Tetragonal MgScNi from first principles

The starting structure is a calculated one from the Alexandria database (agm001040922).

Structure relaxed by r2SCAN in our DFT code. Also run on that structure: the hybrid HSE06 (our DFT code). Relaxed separately: PBEsol (our DFT code) and the machine-learned potential SevenNet-0.

Computing times, on virtual CPUs of a shared AMD EPYC server
Method | k-points | One run
r2SCAN (our DFT code) | 12×12×4 | 49 s on 1 CPU
r2SCAN (VASP) | 12×12×4 | not given
PBEsol (our DFT code) | 12×12×4 | 28 s on 1 CPU
TASK (VASP) | 12×12×4 | not given
r2SCAN (our DFT code, second run) | 12×12×4 | 35 s on 1 CPU
HSE06 (our DFT code) | 11×11×4 | 1.7 min on 6 CPUs
HSEsol (our DFT code) | 11×11×4 | 58 s on 6 CPUs
SevenNet-0 | n/a | under 1 s on 1 CPU
PBEsol+DMFT (w2dynamics) | 12×12×4 | not given
One run is the wall time to compute the 6-atom cell from scratch, at fixed geometry with those k-points, plus any analysis of its bands, orbitals and charges, which differs between methods. DMFT's k-points and times are for primitive cells, which can have fewer atoms, and one run covers its bands and all the iterations of its loop.

The properties listed below are for a state with no moment on Ni. HSE06 tends to make a metal's bands too wide and its moments too large, so a GGA is often nearer to measurement. The density of states is a broadened average over interpolated bands, and can be 20% or more from the value at the Fermi level itself.

Property | r2SCAN | HSE06 | PBEsol | SevenNet-0
Formation energy (eV/atom) | −0.232 | n/a | −0.243 | −0.279
Volume per atom (Å³) | 17.64 | n/a | 17.29 | 17.95
Bulk modulus (GPa) | n/a | n/a | 70 | 70
Density of states at E_F (states/eV per atom) | 0.65 | 0.49 | 0.68 | n/a
Highest phonon at Γ (cm⁻¹) | n/a | n/a | 317 | 274

It has no band gap in r2SCAN, and the states at the Fermi level are mainly Sc d and Ni d. It has none in HSE06 or HSEsol either. Dynamical mean-field theory (PBEsol+DMFT in w2dynamics; U = 8.5 eV and J = 0.93 eV on Ni d) describes the paramagnet at 600 K. Such results depend on U and J. The paramagnet is a Fermi liquid. It has a mass enhancement of 1.1 and no large unscreened d moment.

At 0 K, PBEsol finds no imaginary vibration at the zone centre.

Tetragonal, P4/mmm (No. 123), with a = 3.190 Å, c = 10.399 Å
Mg 1a (0, 0, 0), 1d (1/2, 1/2, 1/2)
Sc 2g (0, 0, 0.2831)
Ni 2h (1/2, 1/2, 0.1493)